Relaxed structures: CePtSi2

Biaxial strain was applied to CePtSi2 in the (100) plane. Positive strain is tensile. The atoms and the rest of the lattice relaxed, so that the only stress is the imposed one.

CePtSi2 (Cmcm), -1% biaxial strain in the (100) plane, spin-polarized, relaxed in PBE (GPAW):
{"group": "Cmcm", "cell": {"a": 4.312, "b": 16.561, "c": 4.203}, "sites": [["Ce", "4c", 0, 0.397, 0.75], ["Pt", "4c", 0, 0.1791, 0.75], ["Si", "4c", 0, 0.0346, 0.75], ["Si", "4c", 0, 0.2521, 0.25]]}

CePtSi2 (Cmcm), -0.5% biaxial strain in the (100) plane, spin-polarized, relaxed in PBE (GPAW):
{"group": "Cmcm", "cell": {"a": 4.292, "b": 16.644, "c": 4.224}, "sites": [["Ce", "4c", 0, 0.3969, 0.25], ["Pt", "4c", 0, 0.179, 0.25], ["Si", "4c", 0, 0.0346, 0.25], ["Si", "4c", 0, 0.2514, 0.75]]}

CePtSi2 (Cmcm), +0.5% biaxial strain in the (100) plane, spin-polarized, relaxed in PBE (GPAW):
{"group": "Cmcm", "cell": {"a": 4.252, "b": 16.811, "c": 4.267}, "sites": [["Ce", "4c", 0, 0.3967, 0.25], ["Pt", "4c", 0, 0.1787, 0.25], ["Si", "4c", 0, 0.0346, 0.25], ["Si", "4c", 0, 0.2502, 0.75]]}

CePtSi2 (Cmcm), +1% biaxial strain in the (100) plane, spin-polarized, relaxed in PBE (GPAW):
{"group": "Cmcm", "cell": {"a": 4.233, "b": 16.895, "c": 4.288}, "sites": [["Ce", "4c", 0, 0.3966, 0.25], ["Pt", "4c", 0, 0.1785, 0.25], ["Si", "4c", 0, 0.0346, 0.25], ["Si", "4c", 0, 0.2496, 0.75]]}

CePtSi2 (Cmcm), +1% biaxial strain in the (100) plane, other dimensions held, spin-polarized, relaxed in PBE (GPAW):
{"group": "Cmcm", "cell": {"a": 4.272, "b": 16.895, "c": 4.288}, "sites": [["Ce", "4c", 0, 0.3964, 0.25], ["Pt", "4c", 0, 0.179, 0.25], ["Si", "4c", 0, 0.0348, 0.25], ["Si", "4c", 0, 0.2502, 0.75]]}
